Crystal record: YAg2Au2In (Imm2)

This crystal was modelled from YCu4In (F-43m) by replacing Cu by Ag, then replacing 50% of the Ag by Au in an ordered pattern.

How was it computed?
LDA: plane-wave DFT (GPAW), gave the structure
PET-OMat-S: machine-learned potential, relaxed for itself

Computing times, on virtual CPUs of a shared server
Method | k-points | One run
LDA (GPAW) | 9×9×9 | 2.5 min on 4 CPUs
SCAN (VASP) | 9×9×9 | not given
PET-OMat-S | n/a | under 1 s on 1 CPU
One run is the wall time to compute the 6-atom cell from scratch, at fixed geometry with those k-points, plus any analysis of its bands, orbitals and charges, which differs between methods.

The density of states is a broadened average over interpolated bands, and can be 20% or more from the value at the Fermi level itself.

What does the calculation predict?
Property | Method and value
Formation energy (eV/atom) | LDA gives −0.423, PET-OMat-S gives −0.391
Volume per atom (Å³) | LDA gives 18.96, PET-OMat-S gives 20.58
Density of states within 0.4 eV of E_F (states/eV per atom) | LDA gives 0.18

It has no band gap in LDA.

What is known of its stability?
At 0 K, PET-OMat-S finds a vibration that is very soft or unstable.

Where are the atoms?
data_YAg2Au2In
_symmetry_space_group_name_H-M 'Imm2'
_symmetry_Int_Tables_number 44
_cell_length_a 5.367
_cell_length_b 5.505
_cell_length_c 7.701
_cell_angle_alpha 90
_cell_angle_beta 90
_cell_angle_gamma 90
loop_
_atom_site_label
_atom_site_fract_x
_atom_site_fract_y
_atom_site_fract_z
Au1 0 0.2508 0.627
Ag1 0.2491 0 0.3772
Y1 0 0 0.9974
In1 0 0.5 0.2443